Relaxed structures: Ni5Ge

Biaxial strain was applied to Ni5Ge in the (100) plane. Positive strain is tensile. The atoms and the rest of the lattice relaxed, so that the only stress is the imposed one.

Ni5Ge (C2/m), -1% biaxial strain in the (100) plane, spin-polarized, relaxed in r2SCAN (VASP):
{"group": "C2/m", "cell": {"a": 7.815, "b": 3.524, "c": 4.906, "beta": 107.11}, "sites": [["Ge", "2c", 0, 0, 0.5], ["Ni", "2a", 0, 0, 0], ["Ni", "4i", 0.1658, 0.5, 0.8371], ["Ni", "4i", 0.1671, 0.5, 0.3321]]}

Ni5Ge (C2/m), -1% biaxial strain in the (100) plane, spin-polarized, relaxed in PBEsol (VASP):
{"group": "C2/m", "cell": {"a": 7.756, "b": 3.515, "c": 4.888, "beta": 106.89}, "sites": [["Ge", "2c", 0, 0, 0.5], ["Ni", "2a", 0, 0, 0], ["Ni", "4i", 0.1662, 0.5, 0.3309], ["Ni", "4i", 0.1672, 0.5, 0.8368]]}

Ni5Ge (C2/m), +1% biaxial strain in the (100) plane, spin-polarized, relaxed in r2SCAN (VASP):
{"group": "C2/m", "cell": {"a": 7.696, "b": 3.595, "c": 5.005, "beta": 107.4}, "sites": [["Ge", "2c", 0, 0, 0.5], ["Ni", "2a", 0, 0, 0], ["Ni", "4i", 0.1655, 0.5, 0.8382], ["Ni", "4i", 0.1681, 0.5, 0.3318]]}

Ni5Ge (C2/m), +1% biaxial strain in the (100) plane, spin-polarized, relaxed in PBEsol (VASP):
{"group": "C2/m", "cell": {"a": 7.631, "b": 3.586, "c": 4.987, "beta": 106.99}, "sites": [["Ge", "2c", 0, 0, 0.5], ["Ni", "2a", 0, 0, 0], ["Ni", "4i", 0.1667, 0.5, 0.8381], ["Ni", "4i", 0.1674, 0.5, 0.3309]]}

Ni5Ge (C2/m), +2% biaxial strain in the (100) plane, spin-polarized, relaxed in r2SCAN (VASP):
{"group": "C2/m", "cell": {"a": 7.648, "b": 3.63, "c": 5.054, "beta": 107.56}, "sites": [["Ge", "2c", 0, 0, 0.5], ["Ni", "2a", 0, 0, 0], ["Ni", "4i", 0.1653, 0.5, 0.8389], ["Ni", "4i", 0.1686, 0.5, 0.3316]]}

Ni5Ge (C2/m), +2% biaxial strain in the (100) plane, spin-polarized, relaxed in PBEsol (VASP):
{"group": "C2/m", "cell": {"a": 7.576, "b": 3.622, "c": 5.036, "beta": 106.97}, "sites": [["Ge", "2c", 0, 0, 0.5], ["Ni", "2a", 0, 0, 0], ["Ni", "4i", 0.1664, 0.5, 0.839], ["Ni", "4i", 0.168, 0.5, 0.3308]]}

Ni5Ge (C2/m), +2% biaxial strain in the (100) plane, other dimensions held, spin-polarized, relaxed in r2SCAN (VASP):
{"group": "C2/m", "cell": {"a": 7.758, "b": 3.63, "c": 5.054, "beta": 107.42}, "sites": [["Ge", "2c", 0, 0, 0.5], ["Ni", "2a", 0, 0, 0], ["Ni", "4i", 0.1652, 0.5, 0.8386], ["Ni", "4i", 0.1683, 0.5, 0.3318]]}

Ni5Ge (C2/m), +2% biaxial strain in the (100) plane, other dimensions held, spin-polarized, relaxed in PBEsol (VASP):
{"group": "C2/m", "cell": {"a": 7.704, "b": 3.622, "c": 5.036, "beta": 107.28}, "sites": [["Ge", "2c", 0, 0, 0.5], ["Ni", "2a", 0, 0, 0], ["Ni", "4i", 0.1663, 0.5, 0.8381], ["Ni", "4i", 0.1677, 0.5, 0.3306]]}
